Relaxed structures: Ta4MoSe10

In Ta4MoSe10, one Ta atom in 12 (site 3 of 4) was replaced by Nb, Sb or Bi. All runs used one cell of 45 atoms, in which the atoms and the lattice relaxed.

Ta4MoSe10 (Cm), relaxed in r2SCAN+D3(BJ):
{"group": "Cm", "cell": {"a": 5.922, "b": 3.419, "c": 32.191, "beta": 93.53}, "sites": [["Mo", "2a", 0.1999, 0, 0.5996], ["Se", "2a", 0.0164, 0.5, 0.5493], ["Se", "2a", 0.0501, 0.5, 0.6499], ["Se", "2a", 0.1162, 0, 0.3491], ["Se", "2a", 0.1509, 0, 0.4531], ["Se", "2a", 0.2161, 0.5, 0.1484], ["Se", "2a", 0.2509, 0.5, 0.2524], ["Se", "2a", 0.3159, 0, 0.9478], ["Se", "2a", 0.3506, 0, 0.0517], ["Se", "2a", 0.4157, 0.5, 0.747], ["Se", "2a", 0.4505, 0.5, 0.851], ["Ta", "2a", 0.0998, 0.5, 0.799], ["Ta", "2a", 0.3003, 0.5, 0.4012], ["Ta", "2a", 0.4002, 0, 0.2005], ["Ta", "2a", 0.4999, 0.5, 0.9998]]}

Ta4MoSe10 (Cm), relaxed in rVV10:
{"group": "Cm", "cell": {"a": 6.009, "b": 3.469, "c": 32.44, "beta": 93.56}, "sites": [["Mo", "2a", 0.1999, 0, 0.5997], ["Se", "2a", 0.0161, 0.5, 0.5488], ["Se", "2a", 0.0503, 0.5, 0.6505], ["Se", "2a", 0.1161, 0, 0.3487], ["Se", "2a", 0.1514, 0, 0.4539], ["Se", "2a", 0.2159, 0.5, 0.1479], ["Se", "2a", 0.2511, 0.5, 0.2531], ["Se", "2a", 0.3156, 0, 0.947], ["Se", "2a", 0.3508, 0, 0.0523], ["Se", "2a", 0.4153, 0.5, 0.7461], ["Se", "2a", 0.4506, 0.5, 0.8514], ["Ta", "2a", 0.0996, 0.5, 0.7988], ["Ta", "2a", 0.3004, 0.5, 0.4014], ["Ta", "2a", 0.4002, 0, 0.2006], ["Ta", "2a", 0.4999, 0.5, 0.9997]]}

Ta4MoSe10 (Cm), relaxed in HSE06+D3(BJ):
{"group": "Cm", "cell": {"a": 5.816, "b": 3.358, "c": 30.833, "beta": 93.62}, "sites": [["Mo", "2a", 0.3001, 0.5, 0.4005], ["Se", "2a", 0.0487, 0, 0.1467], ["Se", "2a", 0.0851, 0, 0.2556], ["Se", "2a", 0.1485, 0.5, 0.9458], ["Se", "2a", 0.1849, 0.5, 0.0547], ["Se", "2a", 0.2483, 0, 0.745], ["Se", "2a", 0.2847, 0, 0.8539], ["Se", "2a", 0.3482, 0.5, 0.5443], ["Se", "2a", 0.3846, 0.5, 0.6532], ["Se", "2a", 0.4493, 0, 0.3483], ["Se", "2a", 0.4844, 0, 0.4529], ["Ta", "2a", 0, 0, 0.0002], ["Ta", "2a", 0.0998, 0.5, 0.7994], ["Ta", "2a", 0.1997, 0, 0.5986], ["Ta", "2a", 0.4002, 0, 0.2011]]}

Nb substituting for Ta (site 3 of 4) in Ta4MoSe10 (Cm), 1 in 12, relaxed in r2SCAN+D3(BJ):
45
Lattice="0 5.9224 0.0003 -5.129 -2.9612 0.0003 -1.712 0.9884 32.1165" pbc="T T T"
Se -5.129 -0.987 1.658
Se -3.419 1.974 1.658
Se -1.709 4.935 1.658
Se -5.13 0.987 4.769
Se -1.71 0.987 4.769
Se -3.42 3.949 4.769
Ta -5.13 -0.987 6.441
Ta -3.42 1.974 6.441
Ta -1.71 4.936 6.441
Se -5.129 0.987 8.109
Se -1.71 0.987 8.109
Se -3.42 3.949 8.109
Se -3.421 0.001 11.22
Se -5.131 2.962 11.22
Se -1.711 2.962 11.22
Ta -5.131 0.988 12.893
Ta -1.711 0.988 12.893
Ta -3.421 3.949 12.893
Se -3.421 0.001 14.56
Se -5.13 2.962 14.56
Se -1.711 2.962 14.56
Se -5.131 -0.986 17.644
Se -3.421 1.975 17.644
Se -1.711 4.936 17.644
Mo -3.421 0.001 19.26
Mo -5.13 2.962 19.26
Mo -1.711 2.962 19.26
Se -5.13 -0.986 20.875
Se -3.42 1.975 20.875
Se -1.711 4.936 20.875
Se -5.123 0.984 23.983
Se -1.711 0.996 23.982
Se -3.428 3.945 23.983
Ta -5.13 -0.986 25.656
Ta -3.421 1.975 25.656
Nb -1.711 4.936 25.654
Se -5.124 0.984 27.327
Se -1.711 0.996 27.327
Se -3.427 3.945 27.327
Se -3.422 0.001 30.434
Se -5.131 2.963 30.434
Se -1.712 2.962 30.434
Ta -5.131 0.988 32.105
Ta -1.712 0.988 32.105
Ta -3.421 3.95 32.105

Nb substituting for Ta (site 3 of 4) in Ta4MoSe10 (Cm), 1 in 12, relaxed in rVV10:
45
Lattice="0 6.0102 0.0007 -5.205 -3.0051 0.0007 -1.7413 1.0053 32.366" pbc="T T T"
Se -5.204 -1.002 1.69
Se -3.469 2.003 1.69
Se -1.734 5.008 1.69
Se -5.206 1.003 4.787
Se -1.736 1.003 4.786
Se -3.471 4.008 4.787
Ta -5.206 -1.001 6.492
Ta -3.471 2.004 6.492
Ta -1.736 5.009 6.492
Se -5.206 1.002 8.193
Se -1.736 1.002 8.192
Se -3.471 4.007 8.193
Se -3.474 0.002 11.287
Se -5.209 3.007 11.288
Se -1.739 3.007 11.287
Ta -5.208 1.004 12.994
Ta -1.738 1.004 12.993
Ta -3.473 4.009 12.994
Se -3.473 0.002 14.693
Se -5.208 3.007 14.693
Se -1.738 3.007 14.693
Se -5.209 -0.999 17.766
Se -3.474 2.006 17.766
Se -1.739 5.011 17.766
Mo -3.474 0.002 19.414
Mo -5.209 3.007 19.415
Mo -1.739 3.007 19.414
Se -5.208 -1 21.06
Se -3.473 2.005 21.06
Se -1.738 5.01 21.061
Se -5.203 1.001 24.147
Se -1.74 1.012 24.146
Se -3.481 4.006 24.147
Ta -5.21 -0.999 25.853
Ta -3.475 2.006 25.853
Nb -1.74 5.011 25.851
Se -5.203 1.001 27.556
Se -1.739 1.011 27.555
Se -3.48 4.006 27.556
Se -3.476 0.004 30.649
Se -5.211 3.009 30.65
Se -1.741 3.009 30.649
Ta -5.211 1.005 32.354
Ta -1.741 1.005 32.354
Ta -3.476 4.01 32.354

Nb substituting for Ta (site 3 of 4) in Ta4MoSe10 (Cm), 1 in 12, relaxed in HSE06+D3(BJ):
45
Lattice="0 5.8153 0.0003 -5.0362 -2.9076 0.0003 -1.6818 0.971 30.7642" pbc="T T T"
Se -5.036 -0.97 1.667
Se -3.357 1.938 1.667
Se -1.678 4.846 1.667
Se -5.037 0.969 4.494
Se -1.679 0.969 4.494
Se -3.358 3.877 4.494
Ta -5.037 -0.969 6.173
Ta -3.358 1.939 6.173
Ta -1.679 4.846 6.173
Se -5.036 0.969 7.846
Se -1.679 0.969 7.845
Se -3.358 3.877 7.846
Se -3.359 0.001 10.67
Se -5.038 2.909 10.67
Se -1.681 2.909 10.67
Ta -5.038 0.97 12.349
Ta -1.681 0.97 12.349
Ta -3.359 3.878 12.349
Se -3.359 0.001 14.02
Se -5.038 2.909 14.021
Se -1.681 2.909 14.02
Se -5.039 -0.968 16.835
Se -3.36 1.94 16.835
Se -1.681 4.847 16.835
Mo -3.359 0.001 18.446
Mo -5.038 2.909 18.446
Mo -1.681 2.909 18.446
Se -5.038 -0.968 20.055
Se -3.359 1.939 20.055
Se -1.68 4.847 20.055
Se -5.036 0.969 22.899
Se -1.681 0.973 22.899
Se -3.362 3.877 22.899
Ta -5.038 -0.968 24.576
Ta -3.36 1.94 24.576
Nb -1.681 4.847 24.575
Se -5.037 0.969 26.251
Se -1.681 0.972 26.251
Se -3.361 3.877 26.251
Se -3.36 0.002 29.078
Se -5.039 2.909 29.079
Se -1.681 2.909 29.078
Ta -5.039 0.971 30.756
Ta -3.36 3.879 30.756
Ta -1.681 6.785 30.756

Bi substituting for Ta (site 3 of 4) in Ta4MoSe10 (Cm), 1 in 12, relaxed in r2SCAN+D3(BJ):
45
Lattice="0.0001 5.9919 0.0003 -5.1891 -2.996 0.0003 -1.7322 1.0001 32.1525" pbc="T T T"
Ta -5.189 -2.992 0.044
Ta -3.456 -0.002 0.044
Ta -1.733 2.994 0.044
Se -5.189 -0.997 1.698
Se -3.46 1.996 1.698
Se -1.728 4.992 1.698
Se -5.19 0.999 4.803
Se -1.731 0.999 4.802
Se -3.46 3.995 4.803
Ta -5.19 -0.998 6.462
Ta -3.46 1.998 6.462
Ta -1.73 4.994 6.462
Se -5.19 0.999 8.117
Se -1.73 0.999 8.117
Se -3.46 3.995 8.117
Se -3.461 0.001 11.223
Se -5.191 2.997 11.223
Se -1.731 2.997 11.223
Ta -5.191 1 12.881
Ta -1.731 0.999 12.881
Ta -3.461 3.996 12.881
Se -3.461 0.001 14.536
Se -5.19 2.997 14.536
Se -1.731 2.997 14.536
Se -5.191 -0.998 17.621
Se -3.461 1.998 17.621
Se -1.731 4.994 17.621
Mo -3.459 0 19.227
Mo -5.192 2.996 19.227
Mo -1.731 2.999 19.227
Se -5.19 -0.998 20.825
Se -3.461 1.998 20.825
Se -1.731 4.994 20.839
Se -4.96 0.867 23.955
Se -1.73 1.265 23.955
Se -3.691 3.862 23.956
Ta -5.19 -0.997 25.715
Ta -3.461 1.997 25.715
Bi -1.732 4.995 25.65
Se -4.99 0.884 27.44
Se -1.73 1.231 27.439
Se -3.661 3.879 27.439
Se -3.459 0 30.538
Se -5.195 2.995 30.538
Se -1.732 3.001 30.538

Bi substituting for Ta (site 3 of 4) in Ta4MoSe10 (Cm), 1 in 12, relaxed in rVV10:
45
Lattice="0 6.0829 0.0005 -5.268 -3.0415 0.0005 -1.7608 1.0166 32.3566" pbc="T T T"
Ta -3.51 -0.001 0.04
Ta -5.267 3.041 0.04
Ta -1.755 3.04 0.04
Se -5.266 -1.015 1.725
Se -3.51 2.027 1.725
Se -1.755 5.068 1.725
Se -5.268 1.014 4.812
Se -1.756 1.014 4.811
Se -3.512 4.056 4.812
Ta -5.268 -1.014 6.504
Ta -3.512 2.028 6.504
Ta -1.756 5.069 6.504
Se -5.268 1.014 8.191
Se -1.756 1.014 8.19
Se -3.512 4.055 8.191
Se -3.515 0.002 11.278
Se -5.271 3.043 11.278
Se -1.759 3.043 11.278
Ta -5.271 1.015 12.969
Ta -1.759 1.015 12.968
Ta -3.514 4.057 12.969
Se -3.514 0.001 14.655
Se -5.27 3.043 14.655
Se -1.758 3.043 14.655
Se -5.272 -1.012 17.715
Se -3.516 2.03 17.715
Se -1.76 5.071 17.715
Mo -3.513 0.001 19.352
Mo -5.274 3.042 19.353
Mo -1.759 3.046 19.352
Se -5.271 -1.012 20.98
Se -3.515 2.029 20.98
Se -1.759 5.071 20.998
Se -5.03 0.877 24.078
Se -1.76 1.298 24.079
Se -3.76 3.917 24.079
Bi -1.762 5.073 25.799
Ta -5.272 -1.01 25.881
Ta -3.517 2.029 25.881
Se -5.066 0.897 27.639
Se -1.76 1.255 27.637
Se -3.723 3.938 27.638
Se -3.514 0.001 30.704
Se -5.274 3.042 30.705
Se -1.76 3.046 30.704

Bi substituting for Ta (site 3 of 4) in Ta4MoSe10 (Cm), 1 in 12, relaxed in HSE06+D3(BJ):
45
Lattice="0.0002 5.8834 0.0004 -5.0951 -2.9418 0.0004 -1.7022 0.9827 30.7888" pbc="T T T"
Ta -5.095 -2.926 0.035
Ta -3.383 -0.008 0.035
Ta -1.713 2.934 0.035
Se -5.095 -0.975 1.694
Se -3.402 1.958 1.694
Se -1.694 4.9 1.694
Se -5.098 0.982 4.522
Se -1.701 0.982 4.521
Se -3.399 3.924 4.521
Ta -5.098 -0.979 6.188
Ta -3.399 1.963 6.188
Ta -1.701 4.904 6.188
Se -5.098 0.982 7.848
Se -1.701 0.982 7.847
Se -3.399 3.924 7.847
Se -3.4 0.002 10.673
Se -5.098 2.943 10.674
Se -1.701 2.943 10.673
Ta -5.098 0.982 12.339
Ta -1.701 0.982 12.338
Ta -3.399 3.924 12.339
Se -3.399 0.001 13.998
Se -5.097 2.943 13.998
Se -1.701 2.943 13.998
Se -5.096 -0.98 16.816
Se -3.398 1.962 16.816
Se -1.699 4.903 16.815
Mo -3.393 -0.002 18.416
Mo -5.099 2.94 18.417
Mo -1.699 2.946 18.416
Se -5.095 -0.981 20.005
Se -3.397 1.961 20.005
Se -1.699 4.903 20.029
Se -4.869 0.85 22.86
Se -1.697 1.246 22.865
Se -3.626 3.788 22.865
Bi -1.705 4.907 24.53
Ta -5.093 -0.975 24.641
Ta -3.4 1.957 24.641
Se -4.92 0.879 26.362
Se -1.697 1.188 26.357
Se -3.576 3.817 26.357
Se -3.393 -0.002 29.159
Se -5.106 2.94 29.159
Se -1.703 2.952 29.159
